Relaxed structures: BeO

Biaxial strain was applied to BeO in the (111) plane. Positive strain is tensile. The atoms and the rest of the lattice relaxed, so that the only stress is the imposed one.

BeO (F-43m), -1.6% biaxial strain in the (111) plane, relaxed in PBE (VASP):
{"group": "R3m", "cell": {"a": 2.664, "c": 6.662}, "sites": [["Be", "3a", 0, 0, 0.0005], ["O", "3a", 0, 0, 0.2495]]}

BeO (F-43m), -0.8% biaxial strain in the (111) plane, relaxed in PBE (VASP):
{"group": "R3m", "cell": {"a": 2.686, "c": 6.647}, "sites": [["Be", "3a", 0, 0, 0.9998], ["O", "3a", 0, 0, 0.7503]]}

BeO (F-43m), +0.8% biaxial strain in the (111) plane, relaxed in PBE (VASP):
{"group": "R3m", "cell": {"a": 2.729, "c": 6.616}, "sites": [["Be", "3a", 0, 0, 0.0002], ["O", "3a", 0, 0, 0.7498]]}

BeO (F-43m), +1.6% biaxial strain in the (111) plane, relaxed in PBE (VASP):
{"group": "R3m", "cell": {"a": 2.75, "c": 6.601}, "sites": [["Be", "3a", 0, 0, 0.9996], ["O", "3a", 0, 0, 0.2504]]}

BeO (F-43m), +1.6% biaxial strain in the (111) plane, other dimensions held, relaxed in PBE (VASP):
{"group": "R3m", "cell": {"a": 2.75, "c": 6.631}, "sites": [["Be", "3a", 0, 0, 0.9997], ["O", "3a", 0, 0, 0.2503]]}
